Relaxed structures from a DFT study of Hf on W's site in WS2 (P63/mmc)

They can include metastable forms and reference structures, such as a clean host or a free molecule. Learned potentials proposed many of the starting structures, and made any amorphous part.

A periodic cell (HfS36W17), relaxed in r2SCAN+rVV10:
54
Lattice="9.5115 0 0 4.7557 8.2372 0 0 0 12.4942" pbc="T T T"
S 1.663 0.876 1.544
S 7.858 0.878 1.538
S 9.515 3.749 1.544
S 4.761 0.915 1.563
S 3.171 3.664 1.57
S 6.349 3.667 1.572
S 4.762 6.415 1.574
S 7.938 6.415 1.561
S 11.096 6.416 1.562
W 3.189 1.816 3.118
W 6.314 1.818 3.117
Hf 9.5 1.821 3.116
W 4.75 4.573 3.116
W 7.925 4.605 3.117
W 11.091 4.6 3.117
W 6.365 7.306 3.117
W 9.508 7.32 3.118
W 12.656 7.305 3.118
S 1.661 0.876 4.691
S 4.762 0.915 4.674
S 7.859 0.878 4.696
S 3.172 3.666 4.665
S 6.348 3.668 4.661
S 9.514 3.749 4.689
S 4.763 6.414 4.66
S 7.936 6.414 4.673
S 11.097 6.415 4.674
S 3.17 1.827 7.812
S 6.341 1.827 7.812
S 9.511 1.828 7.812
S 4.755 4.574 7.813
S 7.926 4.573 7.812
S 11.096 4.574 7.811
S 6.341 7.321 7.813
S 9.511 7.32 7.812
S 12.681 7.321 7.812
W 1.59 0.92 9.371
W 4.761 0.92 9.37
W 7.932 0.921 9.37
W 3.175 3.665 9.37
W 6.346 3.665 9.371
W 9.517 3.666 9.369
W 4.761 6.412 9.37
W 7.931 6.412 9.37
W 11.102 6.412 9.369
S 3.168 1.831 10.929
S 6.339 1.83 10.928
S 9.51 1.831 10.928
S 4.753 4.577 10.927
S 7.926 4.577 10.927
S 11.093 4.577 10.928
S 6.339 7.323 10.928
S 9.511 7.323 10.928
S 12.68 7.323 10.928

A periodic cell (HfS36W17, atomic moments summing to 1.7 μB), relaxed in r2SCAN+rVV10:
54
Lattice="9.5115 0 0 4.7557 8.2372 0 0 0 12.4942" pbc="T T T"
S 1.656 0.873 1.532
S 7.857 0.876 1.537
S 9.509 3.747 1.533
S 4.753 0.916 1.556
S 3.184 3.67 1.568
S 6.35 3.664 1.569
S 4.762 6.422 1.57
S 7.946 6.416 1.553
S 11.09 6.406 1.554
W 3.184 1.83 3.119
W 6.3 1.822 3.121
Hf 9.509 1.827 3.119
W 4.762 4.583 3.119
W 7.927 4.611 3.12
W 11.099 4.589 3.119
W 6.378 7.302 3.117
W 9.512 7.323 3.119
W 12.646 7.291 3.116
S 1.657 0.872 4.705
S 4.752 0.915 4.683
S 7.856 0.877 4.7
S 3.183 3.672 4.67
S 6.351 3.665 4.67
S 9.509 3.746 4.706
S 4.761 6.421 4.666
S 7.944 6.418 4.685
S 11.092 6.407 4.683
S 3.171 1.829 7.811
S 6.339 1.828 7.811
S 9.51 1.829 7.81
S 4.755 4.574 7.811
S 7.926 4.575 7.811
S 11.095 4.574 7.81
S 6.34 7.321 7.811
S 9.51 7.321 7.812
S 12.682 7.322 7.81
W 1.59 0.92 9.368
W 4.761 0.921 9.37
W 7.932 0.92 9.368
W 3.176 3.666 9.368
W 6.346 3.665 9.368
W 9.517 3.666 9.368
W 4.761 6.412 9.368
W 7.931 6.411 9.368
W 11.102 6.411 9.367
S 3.168 1.83 10.927
S 6.341 1.83 10.927
S 9.51 1.83 10.927
S 4.754 4.577 10.926
S 7.924 4.576 10.925
S 11.096 4.577 10.925
S 6.34 7.322 10.926
S 9.51 7.321 10.925
S 12.68 7.322 10.925

A periodic cell (HfS36W17, charge +2), relaxed in r2SCAN+rVV10:
54
Lattice="9.5115 0 0 4.7557 8.2372 0 0 0 12.4942" pbc="T T T"
S 1.655 0.856 1.544
S 7.853 0.867 1.549
S 9.499 3.754 1.548
S 7.954 6.412 1.545
S 4.752 0.916 1.565
S 3.188 3.666 1.569
S 6.351 3.66 1.572
S 4.763 6.427 1.57
S 11.084 6.396 1.558
W 3.18 1.832 3.12
W 6.298 1.819 3.127
Hf 9.51 1.824 3.124
W 4.763 4.583 3.12
W 7.916 4.624 3.127
W 11.099 4.581 3.12
W 6.391 7.282 3.113
W 9.509 7.317 3.12
W 12.64 7.285 3.111
S 1.669 0.863 4.694
S 4.745 0.913 4.676
S 7.846 0.872 4.692
S 3.182 3.674 4.67
S 6.351 3.663 4.673
S 9.499 3.747 4.7
S 4.759 6.427 4.665
S 7.949 6.421 4.696
S 11.091 6.401 4.679
S 3.172 1.83 7.823
S 6.337 1.827 7.824
S 9.509 1.829 7.823
S 4.754 4.573 7.824
S 7.926 4.575 7.822
S 11.092 4.572 7.821
S 6.339 7.319 7.822
S 9.508 7.322 7.825
S 12.682 7.323 7.821
W 1.591 0.92 9.373
W 4.76 0.923 9.378
W 7.933 0.922 9.374
W 3.176 3.667 9.375
W 6.347 3.666 9.374
W 9.516 3.668 9.376
W 4.761 6.414 9.375
W 7.931 6.412 9.375
W 11.103 6.411 9.372
S 3.164 1.83 10.928
S 6.342 1.831 10.928
S 9.508 1.829 10.926
S 4.752 4.578 10.925
S 7.922 4.576 10.926
S 11.096 4.577 10.926
S 6.34 7.323 10.926
S 9.51 7.319 10.925
S 12.677 7.322 10.925

A periodic cell (HfS36W17, charge +2, atomic moments summing to 1.7 μB), relaxed in r2SCAN+rVV10:
54
Lattice="9.5115 0 0 4.7557 8.2372 0 0 0 12.4942" pbc="T T T"
S 1.661 0.868 1.545
S 7.86 0.874 1.539
S 9.517 3.754 1.539
S 7.947 6.403 1.541
S 11.089 6.421 1.549
S 4.769 0.913 1.553
S 3.165 3.659 1.574
S 6.34 3.669 1.564
S 4.763 6.422 1.575
W 3.214 1.807 3.115
W 6.309 1.836 3.124
Hf 9.494 1.831 3.121
W 4.748 4.578 3.12
W 7.912 4.604 3.121
W 11.082 4.628 3.12
W 6.402 7.279 3.12
W 9.508 7.321 3.119
W 12.64 7.297 3.117
S 1.664 0.868 4.692
S 4.765 0.915 4.686
S 7.859 0.877 4.702
S 3.164 3.66 4.663
S 6.338 3.67 4.677
S 9.513 3.754 4.702
S 4.761 6.424 4.665
S 7.946 6.409 4.698
S 11.089 6.42 4.69
S 3.17 1.828 7.814
S 6.34 1.829 7.814
S 9.511 1.829 7.814
S 4.756 4.575 7.814
S 7.926 4.574 7.814
S 11.095 4.574 7.814
S 6.34 7.32 7.815
S 9.511 7.321 7.814
S 12.682 7.321 7.814
W 1.59 0.921 9.368
W 4.762 0.921 9.367
W 7.932 0.92 9.367
W 3.176 3.665 9.367
W 6.346 3.666 9.368
W 9.517 3.665 9.368
W 4.762 6.412 9.368
W 7.931 6.41 9.367
W 11.102 6.412 9.367
S 3.17 1.83 10.921
S 6.34 1.83 10.921
S 9.509 1.83 10.922
S 4.753 4.575 10.921
S 7.925 4.576 10.921
S 11.096 4.576 10.92
S 6.34 7.322 10.921
S 9.509 7.322 10.92
S 12.68 7.322 10.921

A periodic cell (HfS36W17, charge -2), relaxed in r2SCAN+rVV10:
54
Lattice="9.5115 0 0 4.7557 8.2372 0 0 0 12.4942" pbc="T T T"
S 1.653 0.879 1.515
S 4.759 0.911 1.535
S 7.86 0.878 1.514
S 9.513 3.737 1.515
S 11.094 6.412 1.538
S 3.169 3.661 1.558
S 6.345 3.664 1.558
S 4.76 6.41 1.559
S 7.931 6.41 1.553
W 3.194 1.813 3.107
W 6.306 1.818 3.107
Hf 9.501 1.821 3.109
W 4.752 4.572 3.107
W 7.922 4.592 3.109
W 11.093 4.6 3.107
W 6.355 7.306 3.109
W 9.51 7.32 3.108
W 12.656 7.297 3.108
S 1.654 0.881 4.702
S 4.759 0.91 4.68
S 7.861 0.878 4.701
S 3.171 3.661 4.656
S 6.343 3.663 4.657
S 9.516 3.736 4.702
S 4.758 6.407 4.658
S 7.933 6.41 4.665
S 11.094 6.412 4.677
S 3.17 1.83 7.796
S 6.34 1.83 7.796
S 9.511 1.83 7.794
S 4.755 4.576 7.795
S 7.925 4.575 7.796
S 11.096 4.575 7.796
S 6.339 7.32 7.796
S 9.51 7.321 7.797
S 12.682 7.322 7.795
W 1.59 0.919 9.356
W 4.761 0.919 9.358
W 7.931 0.919 9.357
W 3.176 3.665 9.358
W 6.345 3.664 9.357
W 9.517 3.665 9.357
W 4.76 6.41 9.358
W 7.93 6.41 9.357
W 11.102 6.41 9.357
S 3.169 1.828 10.919
S 6.342 1.828 10.919
S 9.511 1.829 10.918
S 4.756 4.574 10.92
S 7.926 4.574 10.918
S 11.096 4.574 10.918
S 6.34 7.321 10.918
S 9.511 7.319 10.918
S 12.682 7.321 10.918

A periodic cell (HfS36W17, charge -1, atomic moments summing to 0.8 μB), relaxed in r2SCAN+rVV10:
54
Lattice="9.5115 0 0 4.7557 8.2372 0 0 0 12.4942" pbc="T T T"
S 1.659 0.879 1.537
S 7.859 0.88 1.534
S 9.515 3.746 1.538
S 4.761 0.915 1.556
S 3.172 3.665 1.571
S 6.348 3.668 1.571
S 4.762 6.414 1.572
S 7.936 6.415 1.562
S 11.096 6.416 1.557
W 3.192 1.816 3.119
W 6.312 1.82 3.119
Hf 9.502 1.822 3.119
W 4.752 4.574 3.119
W 7.925 4.602 3.119
W 11.093 4.602 3.119
W 6.362 7.307 3.119
W 9.51 7.322 3.119
W 12.658 7.303 3.119
S 1.659 0.878 4.701
S 4.761 0.914 4.682
S 7.86 0.878 4.704
S 3.172 3.665 4.667
S 6.348 3.667 4.666
S 9.515 3.745 4.7
S 4.762 6.413 4.665
S 7.936 6.415 4.676
S 11.096 6.415 4.681
S 3.17 1.829 7.809
S 6.34 1.829 7.809
S 9.511 1.83 7.808
S 4.755 4.575 7.809
S 7.925 4.575 7.809
S 11.096 4.575 7.808
S 6.34 7.321 7.809
S 9.511 7.322 7.809
S 12.681 7.322 7.808
W 1.59 0.92 9.369
W 4.761 0.92 9.369
W 7.932 0.92 9.368
W 3.175 3.665 9.368
W 6.345 3.665 9.369
W 9.516 3.665 9.368
W 4.76 6.411 9.368
W 7.931 6.411 9.368
W 11.102 6.411 9.368
S 3.169 1.83 10.929
S 6.34 1.83 10.928
S 9.51 1.83 10.929
S 4.754 4.576 10.928
S 7.925 4.575 10.927
S 11.095 4.576 10.928
S 6.34 7.322 10.928
S 9.511 7.321 10.928
S 12.681 7.322 10.928

A periodic cell (HfS36W17, charge +1, atomic moments summing to 0.8 μB), relaxed in r2SCAN+rVV10:
54
Lattice="9.5115 0 0 4.7557 8.2372 0 0 0 12.4942" pbc="T T T"
S 1.659 0.869 1.54
S 7.856 0.874 1.542
S 9.509 3.752 1.542
S 4.755 0.917 1.563
S 3.182 3.667 1.57
S 6.352 3.663 1.571
S 4.763 6.421 1.571
S 7.947 6.416 1.552
S 11.091 6.407 1.559
W 3.182 1.826 3.119
W 6.303 1.82 3.121
Hf 9.506 1.823 3.118
W 4.759 4.58 3.118
W 7.925 4.616 3.121
W 11.096 4.59 3.118
W 6.379 7.298 3.115
W 9.51 7.321 3.119
W 12.649 7.294 3.114
S 1.66 0.87 4.696
S 4.753 0.916 4.676
S 7.854 0.876 4.694
S 3.179 3.672 4.667
S 6.352 3.666 4.667
S 9.508 3.751 4.696
S 4.761 6.422 4.663
S 7.943 6.421 4.684
S 11.094 6.41 4.676
S 3.171 1.827 7.814
S 6.339 1.827 7.815
S 9.511 1.827 7.814
S 4.755 4.573 7.815
S 7.927 4.574 7.814
S 11.095 4.572 7.812
S 6.341 7.319 7.815
S 9.51 7.321 7.815
S 12.682 7.321 7.813
W 1.591 0.92 9.369
W 4.761 0.921 9.371
W 7.932 0.921 9.369
W 3.176 3.666 9.369
W 6.347 3.666 9.369
W 9.517 3.666 9.369
W 4.761 6.413 9.369
W 7.932 6.412 9.369
W 11.103 6.411 9.367
S 3.166 1.831 10.926
S 6.34 1.831 10.925
S 9.509 1.831 10.924
S 4.753 4.577 10.923
S 7.924 4.577 10.923
S 11.094 4.578 10.924
S 6.339 7.324 10.924
S 9.51 7.321 10.923
S 12.678 7.323 10.923

A periodic cell (HfS36W17, charge +1, atomic moments summing to 2.5 μB), relaxed in r2SCAN+rVV10:
54
Lattice="9.5115 0 0 4.7557 8.2372 0 0 0 12.4942" pbc="T T T"
S 1.664 0.872 1.534
S 4.767 0.908 1.541
S 7.857 0.875 1.534
S 9.515 3.759 1.538
S 7.943 6.415 1.538
S 11.09 6.423 1.542
S 3.162 3.659 1.577
S 6.348 3.666 1.569
S 4.762 6.413 1.566
W 3.217 1.799 3.116
W 6.3 1.822 3.124
Hf 9.502 1.824 3.119
W 4.751 4.573 3.119
W 7.911 4.625 3.121
W 11.092 4.633 3.122
W 6.375 7.284 3.118
W 9.508 7.322 3.119
W 12.655 7.292 3.114
S 1.669 0.872 4.701
S 4.764 0.906 4.698
S 7.855 0.878 4.704
S 3.162 3.659 4.662
S 6.348 3.667 4.672
S 9.511 3.755 4.704
S 4.761 6.413 4.67
S 7.939 6.421 4.7
S 11.093 6.425 4.696
S 3.17 1.83 7.814
S 6.339 1.829 7.814
S 9.51 1.83 7.812
S 4.755 4.575 7.813
S 7.925 4.575 7.813
S 11.094 4.575 7.814
S 6.339 7.321 7.814
S 9.509 7.321 7.815
S 12.682 7.322 7.813
W 1.59 0.921 9.368
W 4.762 0.921 9.369
W 7.933 0.921 9.368
W 3.176 3.666 9.368
W 6.346 3.667 9.368
W 9.517 3.666 9.368
W 4.762 6.412 9.369
W 7.93 6.411 9.368
W 11.103 6.412 9.368
S 3.168 1.829 10.923
S 6.341 1.83 10.923
S 9.51 1.829 10.923
S 4.754 4.576 10.923
S 7.924 4.575 10.922
S 11.096 4.575 10.922
S 6.34 7.321 10.922
S 9.51 7.32 10.921
S 12.68 7.321 10.922

A periodic cell (HfS76W37, charge -1, atomic moments summing to 0.8 μB), relaxed in r2SCAN+rVV10:
114
Lattice="-11.0967 -8.2372 0 -12.6819 5.4914 0 -6.341 0 -12.4942" pbc="T T T"
S -15.77 -7.365 -10.95
S -8.007 0.869 -10.952
S -23.759 -4.582 -10.935
S -20.596 -4.579 -10.924
S -14.275 -4.582 -10.924
S -17.436 -4.48 -10.949
S -9.542 -1.851 -10.935
S -25.327 -1.845 -10.934
S -22.177 -1.832 -10.933
S -19.027 -1.79 -10.933
S -15.85 -1.794 -10.935
S -12.697 -1.841 -10.935
S -23.788 0.905 -10.934
S -20.613 0.932 -10.933
S -17.439 0.936 -10.934
S -14.266 0.916 -10.939
S -11.126 0.901 -10.934
S -15.823 3.644 -10.933
S -19.024 3.674 -10.924
Hf -17.435 -6.406 -9.371
W -14.214 -6.422 -9.371
W -25.336 -3.674 -9.372
W -22.175 -3.664 -9.372
W -12.69 -3.669 -9.372
W -19.029 -3.606 -9.371
W -15.841 -3.608 -9.371
W -23.756 -0.922 -9.372
W -20.609 -0.889 -9.372
W -17.436 -0.884 -9.372
W -14.264 -0.901 -9.372
W -11.12 -0.928 -9.372
W -7.965 -0.947 -9.372
W -22.211 1.821 -9.372
W -19.024 1.85 -9.372
W -15.84 1.826 -9.372
W -12.69 1.827 -9.372
W -9.557 1.816 -9.372
W -17.399 4.547 -9.372
S -15.77 -7.366 -7.793
S -20.596 -4.579 -7.819
S -14.275 -4.582 -7.819
S -11.106 -4.586 -7.81
S -17.436 -4.481 -7.794
S -9.542 -1.851 -7.809
S -25.327 -1.845 -7.81
S -22.177 -1.832 -7.811
S -19.027 -1.79 -7.81
S -15.85 -1.794 -7.808
S -12.696 -1.841 -7.808
S -20.613 0.933 -7.811
S -17.439 0.937 -7.81
S -14.266 0.917 -7.805
S -11.126 0.901 -7.809
S -8.007 0.869 -7.792
S -15.823 3.645 -7.811
S -19.023 3.674 -7.82
S -12.662 3.655 -7.809
S -17.437 -6.406 -4.688
S -14.266 -6.406 -4.687
S -11.096 -6.406 -4.685
S -22.192 -3.659 -4.686
S -19.023 -3.66 -4.687
S -15.851 -3.661 -4.687
S -12.681 -3.661 -4.686
S -9.511 -3.661 -4.685
S -20.608 -0.915 -4.686
S -17.437 -0.915 -4.686
S -14.266 -0.915 -4.686
S -11.096 -0.915 -4.686
S -7.925 -0.915 -4.686
S -4.755 -0.915 -4.687
S -19.022 1.832 -4.686
S -15.851 1.831 -4.686
S -12.681 1.832 -4.685
S -9.511 1.832 -4.687
S -14.267 4.578 -4.686
W -12.682 -7.321 -3.123
W -20.609 -4.575 -3.124
W -17.438 -4.576 -3.125
W -14.267 -4.576 -3.124
W -11.097 -4.576 -3.122
W -7.926 -4.576 -3.124
W -22.194 -1.83 -3.122
W -19.023 -1.831 -3.124
W -15.853 -1.832 -3.124
W -12.682 -1.831 -3.123
W -9.511 -1.831 -3.124
W -6.34 -1.831 -3.124
W -17.438 0.915 -3.125
W -14.267 0.915 -3.124
W -11.097 0.915 -3.123
W -7.926 0.916 -3.125
W -4.755 0.916 -3.125
W -15.852 3.661 -3.124
W -12.682 3.662 -3.124
S -14.267 -6.406 -1.561
S -11.096 -6.406 -1.559
S -22.193 -3.66 -1.561
S -19.022 -3.66 -1.562
S -15.852 -3.661 -1.562
S -12.682 -3.661 -1.561
S -9.51 -3.661 -1.561
S -6.34 -3.661 -1.562
S -20.607 -0.914 -1.561
S -17.437 -0.915 -1.562
S -14.267 -0.915 -1.562
S -11.096 -0.915 -1.561
S -7.925 -0.914 -1.562
S -4.754 -0.914 -1.562
S -15.852 1.831 -1.562
S -12.681 1.832 -1.561
S -9.51 1.831 -1.562
S -6.34 1.831 -1.563
S -14.266 4.577 -1.561

A periodic cell (HfS76W37), relaxed in r2SCAN+rVV10:
114
Lattice="-11.0967 -8.2372 0 -12.6819 5.4914 0 -6.341 0 -12.4942" pbc="T T T"
S -15.764 -7.368 -10.947
S -23.76 -4.58 -10.936
S -20.596 -4.578 -10.924
S -14.274 -4.581 -10.923
S -17.436 -4.473 -10.945
S -9.545 -1.856 -10.936
S -25.322 -1.844 -10.934
S -22.179 -1.831 -10.934
S -19.03 -1.784 -10.933
S -15.845 -1.79 -10.935
S -12.695 -1.841 -10.937
S -23.787 0.906 -10.936
S -20.614 0.932 -10.935
S -17.44 0.934 -10.935
S -14.266 0.916 -10.94
S -11.133 0.902 -10.935
S -8.011 0.867 -10.948
S -15.821 3.639 -10.932
S -19.023 3.673 -10.924
Hf -17.433 -6.406 -9.374
W -14.216 -6.426 -9.373
W -25.338 -3.672 -9.374
W -22.174 -3.666 -9.374
W -12.692 -3.67 -9.374
W -19.027 -3.603 -9.374
W -15.845 -3.607 -9.373
W -23.758 -0.919 -9.374
W -20.612 -0.891 -9.374
W -17.436 -0.888 -9.374
W -14.262 -0.902 -9.374
W -11.118 -0.928 -9.375
W -7.97 -0.945 -9.376
W -22.209 1.82 -9.375
W -15.842 1.822 -9.374
W -12.693 1.829 -9.375
W -9.558 1.81 -9.376
W -19.025 1.851 -9.375
W -17.396 4.548 -9.375
S -15.765 -7.369 -7.801
S -20.597 -4.58 -7.825
S -14.273 -4.581 -7.824
S -11.105 -4.585 -7.813
S -17.437 -4.475 -7.802
S -9.545 -1.855 -7.814
S -25.322 -1.844 -7.815
S -22.178 -1.831 -7.814
S -19.03 -1.785 -7.815
S -15.845 -1.79 -7.813
S -12.694 -1.841 -7.812
S -20.614 0.932 -7.814
S -17.44 0.935 -7.814
S -14.266 0.916 -7.809
S -11.133 0.901 -7.815
S -8.013 0.866 -7.803
S -15.821 3.639 -7.816
S -19.025 3.673 -7.826
S -12.663 3.656 -7.813
S -17.437 -6.406 -4.687
S -14.266 -6.407 -4.686
S -11.096 -6.406 -4.684
S -22.192 -3.66 -4.685
S -19.022 -3.66 -4.686
S -15.851 -3.661 -4.686
S -12.681 -3.661 -4.685
S -9.511 -3.66 -4.685
S -20.607 -0.914 -4.686
S -17.436 -0.916 -4.687
S -14.266 -0.915 -4.685
S -11.096 -0.914 -4.685
S -7.926 -0.914 -4.686
S -4.754 -0.915 -4.687
S -19.022 1.832 -4.687
S -15.851 1.831 -4.686
S -12.681 1.832 -4.684
S -9.511 1.832 -4.686
S -14.266 4.577 -4.686
W -12.682 -7.322 -3.124
W -20.608 -4.575 -3.125
W -17.437 -4.576 -3.126
W -14.267 -4.577 -3.125
W -11.097 -4.576 -3.123
W -7.925 -4.575 -3.126
W -22.193 -1.829 -3.124
W -19.022 -1.83 -3.126
W -15.852 -1.831 -3.125
W -12.682 -1.831 -3.124
W -9.511 -1.83 -3.125
W -6.34 -1.83 -3.126
W -17.437 0.915 -3.127
W -14.267 0.915 -3.125
W -11.097 0.916 -3.124
W -7.926 0.916 -3.126
W -4.755 0.915 -3.126
W -15.852 3.661 -3.125
W -12.682 3.663 -3.124
S -14.268 -6.408 -1.564
S -11.096 -6.407 -1.562
S -22.193 -3.66 -1.563
S -19.023 -3.66 -1.565
S -15.852 -3.662 -1.564
S -12.682 -3.661 -1.563
S -9.511 -3.661 -1.564
S -6.341 -3.661 -1.565
S -20.607 -0.915 -1.564
S -17.437 -0.915 -1.566
S -14.268 -0.916 -1.564
S -11.097 -0.915 -1.564
S -7.926 -0.915 -1.566
S -4.755 -0.915 -1.565
S -15.853 1.83 -1.565
S -12.683 1.832 -1.564
S -9.511 1.831 -1.565
S -6.341 1.831 -1.566
S -14.268 4.577 -1.563

A periodic cell (HfS76W37, charge -2), relaxed in r2SCAN+rVV10:
114
Lattice="-11.0967 -8.2372 0 -12.6819 5.4914 0 -6.341 0 -12.4942" pbc="T T T"
S -15.783 -7.365 -10.962
S -17.44 -4.494 -10.963
S -8 0.872 -10.965
S -23.768 -4.584 -10.934
S -20.604 -4.579 -10.927
S -14.275 -4.582 -10.927
S -25.341 -1.843 -10.937
S -22.184 -1.833 -10.933
S -19.028 -1.804 -10.936
S -15.852 -1.807 -10.938
S -12.694 -1.839 -10.935
S -9.535 -1.847 -10.937
S -23.788 0.905 -10.934
S -20.615 0.926 -10.933
S -17.44 0.927 -10.933
S -14.268 0.914 -10.938
S -11.119 0.904 -10.937
S -15.834 3.646 -10.937
S -19.025 3.666 -10.926
Hf -17.439 -6.406 -9.372
W -14.229 -6.417 -9.372
W -25.346 -3.671 -9.372
W -22.186 -3.663 -9.372
W -12.689 -3.667 -9.372
W -19.036 -3.622 -9.372
W -15.841 -3.623 -9.372
W -23.767 -0.926 -9.372
W -20.608 -0.897 -9.372
W -17.437 -0.897 -9.372
W -14.271 -0.907 -9.372
W -11.115 -0.926 -9.372
W -7.956 -0.946 -9.372
W -22.211 1.824 -9.372
W -19.025 1.838 -9.372
W -15.843 1.827 -9.372
W -12.688 1.823 -9.372
W -9.549 1.821 -9.372
W -17.411 4.546 -9.372
S -15.782 -7.364 -7.781
S -20.604 -4.579 -7.817
S -14.274 -4.581 -7.817
S -11.106 -4.586 -7.811
S -17.439 -4.494 -7.781
S -25.34 -1.843 -7.808
S -22.184 -1.832 -7.811
S -19.028 -1.804 -7.808
S -15.852 -1.808 -7.806
S -12.694 -1.839 -7.81
S -9.535 -1.847 -7.807
S -20.614 0.926 -7.811
S -17.439 0.927 -7.811
S -14.268 0.914 -7.806
S -11.119 0.904 -7.807
S -8 0.872 -7.778
S -15.833 3.646 -7.807
S -19.025 3.666 -7.817
S -12.671 3.654 -7.81
S -17.437 -6.406 -4.691
S -14.266 -6.406 -4.688
S -11.096 -6.406 -4.685
S -22.193 -3.659 -4.686
S -19.024 -3.66 -4.687
S -15.851 -3.661 -4.688
S -12.681 -3.661 -4.687
S -9.511 -3.661 -4.686
S -20.608 -0.915 -4.686
S -17.438 -0.915 -4.687
S -14.266 -0.915 -4.686
S -11.096 -0.915 -4.687
S -7.925 -0.916 -4.687
S -4.755 -0.915 -4.687
S -19.022 1.831 -4.687
S -15.852 1.831 -4.686
S -12.681 1.831 -4.687
S -9.511 1.832 -4.687
S -14.267 4.578 -4.687
W -12.682 -7.321 -3.122
W -20.609 -4.576 -3.123
W -17.438 -4.576 -3.127
W -14.267 -4.576 -3.124
W -11.097 -4.576 -3.121
W -7.926 -4.576 -3.124
W -22.194 -1.83 -3.121
W -19.024 -1.831 -3.124
W -15.853 -1.831 -3.125
W -12.681 -1.831 -3.123
W -9.511 -1.831 -3.124
W -6.34 -1.831 -3.123
W -17.438 0.915 -3.124
W -14.267 0.915 -3.124
W -11.096 0.915 -3.125
W -7.926 0.915 -3.126
W -4.755 0.916 -3.126
W -15.852 3.662 -3.124
W -12.682 3.661 -3.124
S -14.267 -6.405 -1.561
S -11.096 -6.406 -1.557
S -22.193 -3.661 -1.56
S -19.022 -3.661 -1.561
S -15.852 -3.661 -1.561
S -12.682 -3.66 -1.56
S -9.51 -3.66 -1.56
S -6.34 -3.66 -1.56
S -20.607 -0.914 -1.56
S -17.437 -0.915 -1.562
S -14.267 -0.915 -1.562
S -11.095 -0.915 -1.561
S -7.925 -0.914 -1.562
S -4.754 -0.913 -1.561
S -15.851 1.831 -1.561
S -12.68 1.831 -1.561
S -9.51 1.831 -1.562
S -6.34 1.832 -1.563
S -14.266 4.577 -1.56

A periodic cell (HfS76W37, charge -1, atomic moments summing to 0.9 μB), relaxed in r2SCAN+rVV10:
114
Lattice="-11.0967 -8.2372 0 -12.6819 5.4914 0 -6.341 0 -12.4942" pbc="T T T"
S -15.769 -7.367 -10.952
S -17.436 -4.479 -10.952
S -8.007 0.87 -10.952
S -23.764 -4.579 -10.933
S -20.601 -4.576 -10.923
S -14.271 -4.579 -10.923
S -9.538 -1.851 -10.934
S -25.328 -1.841 -10.935
S -22.179 -1.829 -10.934
S -19.027 -1.793 -10.935
S -15.846 -1.795 -10.935
S -12.691 -1.837 -10.933
S -23.784 0.908 -10.934
S -20.612 0.928 -10.934
S -17.438 0.93 -10.934
S -14.266 0.917 -10.938
S -11.126 0.906 -10.934
S -15.825 3.642 -10.935
S -19.023 3.669 -10.923
Hf -17.438 -6.405 -9.371
W -14.221 -6.422 -9.372
W -25.345 -3.668 -9.372
W -22.182 -3.661 -9.372
W -12.689 -3.668 -9.372
W -19.03 -3.612 -9.371
W -15.843 -3.613 -9.371
W -23.761 -0.921 -9.372
W -20.607 -0.896 -9.372
W -17.437 -0.892 -9.372
W -14.265 -0.902 -9.372
W -11.113 -0.924 -9.371
W -7.96 -0.944 -9.372
W -22.206 1.823 -9.372
W -19.025 1.842 -9.372
W -15.843 1.826 -9.372
W -12.691 1.828 -9.371
W -9.554 1.818 -9.371
W -17.401 4.548 -9.372
S -15.768 -7.368 -7.791
S -20.601 -4.576 -7.82
S -14.271 -4.579 -7.82
S -11.102 -4.584 -7.81
S -17.436 -4.479 -7.791
S -9.537 -1.851 -7.809
S -25.328 -1.841 -7.809
S -22.179 -1.829 -7.81
S -19.027 -1.792 -7.808
S -15.846 -1.795 -7.808
S -12.691 -1.837 -7.81
S -20.612 0.929 -7.81
S -17.438 0.931 -7.809
S -14.266 0.918 -7.805
S -11.126 0.906 -7.809
S -8.008 0.869 -7.79
S -15.825 3.642 -7.808
S -19.022 3.669 -7.82
S -12.668 3.659 -7.81
S -17.437 -6.406 -4.689
S -14.265 -6.406 -4.685
S -11.096 -6.406 -4.683
S -22.193 -3.66 -4.684
S -19.023 -3.66 -4.686
S -15.851 -3.66 -4.686
S -12.681 -3.661 -4.684
S -9.512 -3.661 -4.684
S -20.609 -0.915 -4.684
S -17.438 -0.915 -4.685
S -14.266 -0.915 -4.685
S -11.096 -0.915 -4.685
S -7.926 -0.916 -4.686
S -4.755 -0.915 -4.686
S -19.023 1.831 -4.685
S -15.852 1.831 -4.685
S -12.681 1.831 -4.685
S -9.511 1.831 -4.686
S -14.267 4.577 -4.684
W -12.681 -7.321 -3.122
W -20.608 -4.576 -3.124
W -17.437 -4.576 -3.126
W -14.266 -4.576 -3.124
W -11.096 -4.576 -3.121
W -7.926 -4.576 -3.123
W -22.193 -1.83 -3.121
W -19.023 -1.83 -3.124
W -15.852 -1.83 -3.124
W -12.681 -1.83 -3.124
W -9.51 -1.83 -3.124
W -6.34 -1.83 -3.124
W -17.437 0.916 -3.124
W -14.267 0.916 -3.124
W -11.096 0.916 -3.124
W -7.925 0.916 -3.127
W -4.755 0.916 -3.126
W -15.852 3.662 -3.124
W -12.681 3.662 -3.123
S -14.268 -6.406 -1.562
S -11.096 -6.406 -1.559
S -22.193 -3.661 -1.562
S -19.022 -3.661 -1.563
S -15.852 -3.661 -1.564
S -12.682 -3.66 -1.562
S -9.511 -3.66 -1.561
S -6.341 -3.661 -1.563
S -20.607 -0.915 -1.562
S -17.437 -0.915 -1.563
S -14.267 -0.915 -1.563
S -11.096 -0.915 -1.563
S -7.925 -0.914 -1.564
S -4.755 -0.914 -1.563
S -15.852 1.83 -1.563
S -12.681 1.831 -1.563
S -9.51 1.83 -1.564
S -6.341 1.831 -1.565
S -14.267 4.576 -1.562
